Computed properties of VNiSi3 (Cmmm)

This crystal was modelled from HfNiSi3 (Cmmm) by replacing Hf by V.

The geometry is from r2SCAN (our DFT code, 500 eV cutoff) under symmetry constraints. Values from the hybrid HSE06 (our DFT code) and PBEsol (our DFT code) follow a separate relaxation.

Computing times, on virtual CPUs of a shared AMD EPYC server
Method | k-points | One run
r2SCAN (our DFT code) | 9×8×8 | 1.9 min on 2 CPUs
PBEsol (our DFT code) | 9×8×8 | 1.7 min on 1 CPU
r2SCAN+rVV10 (our DFT code) | 9×8×8 | 47 s on 2 CPUs
HSE06 (our DFT code) | 9×8×8 | 80 s on 16 CPUs
One run is the wall time to compute the 10-atom cell from scratch, at fixed geometry with those k-points, plus any analysis of its bands, orbitals and charges, which differs between methods.

A machine-learned potential finds that this structure, once disturbed, distorts and gains at least 38 meV per atom. r2SCAN tends to overstate a metal's moments. HSE06 tends to make a metal's bands too wide and its moments too large, so a GGA is often nearer to measurement. The density of states is a broadened average over interpolated bands, and can be 20% or more from the value at the Fermi level itself. Bulk VNiSi3 was computed with parallel spins. At its relaxed geometry under PBEsol, the lower of two antiparallel starts ends within 15 meV per magnetic atom, so the true order is left open. That test may not hold for r2SCAN, which finds much larger moments.

data_VNiSi3
_symmetry_space_group_name_H-M 'Cmmm'
_symmetry_Int_Tables_number 65
_cell_length_a 3.802
_cell_length_b 20.201
_cell_length_c 3.691
_cell_angle_alpha 90
_cell_angle_beta 90
_cell_angle_gamma 90
loop_
_atom_site_label
_atom_site_fract_x
_atom_site_fract_y
_atom_site_fract_z
Si1 0 0.4425 0
Si2 0 0.0586 0.5
Si3 0 0.2807 0.5
Ni1 0 0.3857 0.5
V1 0 0.1801 0

At 0 K, PBEsol finds a vibration that is very soft or unstable.

Method | Formation energy (eV/atom) | Spin moment per atom (μB) | Volume per atom (Å³) | Density of states at E_F (states/eV per atom)
r2SCAN | −0.146 | 0.37 | 14.17 | 0.39
HSE06 | −0.262 | 0.41 | 14.17 | 0.25
PBEsol | −0.180 | 0.20 | 13.66 | 0.55

It has no band gap in r2SCAN, and the states at the Fermi level are mainly V d and Si p. It has none in HSE06 either. Local-orbital PBEsol in the program CP2K has no result, as it didn't converge within the allowed steps.